Trigonal Bi2InN3 from first principles

This crystal was modelled from Sc2InN3 (P-3m1; itself made from ScN by substitution) by replacing Sc by Bi.

Structure relaxed by PBEsol in a DFT program. Relaxed separately: the machine-learned potential PET-OMat-S and r2SCAN.

Computing times, on virtual CPUs of a shared Intel Xeon (Granite Rapids) server
Method | k-points | One run
PBEsol | 9×9×3 | 18 s on 1 CPU
r2SCAN | 9×9×3 | 20 s on 1 CPU
HSEsol | 5×5×2 | 93 s on 1 CPU
PET-OMat-S | n/a | under 1 s on 1 CPU
One run is the wall time to compute the 6-atom cell from scratch, at fixed geometry with those k-points, plus any analysis of its bands, orbitals and charges, which differs between methods.

A machine-learned potential finds that this structure, once disturbed, distorts and gains at least 72 meV per atom.

The crystal is trigonal (P-3m1). Its primitive cell in POSCAR format:
Bi2InN3
1.0
3.5008 0 0
-1.7504 3.0318 0
0 0 8.5924
N Bi In
3 2 1
Direct
0.6667 0.3333 0.6452
0.3333 0.6667 0.3548
0 0 0
0.3333 0.6667 0.8255
0.6667 0.3333 0.1745
0 0 0.5

In has 6 N at 2.38 Å; Bi has 6 N at 2.52 to 2.55 Å.

Formation energy (eV/atom): PBEsol gives 0.552, PET-OMat-S gives 0.599, r2SCAN gives 0.629
Volume per atom (Å³): PBEsol gives 15.20, PET-OMat-S gives 15.65, r2SCAN gives 15.41
Bulk modulus (GPa): PBEsol gives 147, PET-OMat-S gives 137, r2SCAN gives 148
Highest TO phonon at Γ (cm⁻¹): PBEsol gives 426, PET-OMat-S gives 415, r2SCAN gives 444

It has no band gap in PBEsol.

At 0 K, PBEsol finds it unstable, with imaginary vibration at the zone centre (down to 107i cm⁻¹). In PBEsol it is unstable against its elements.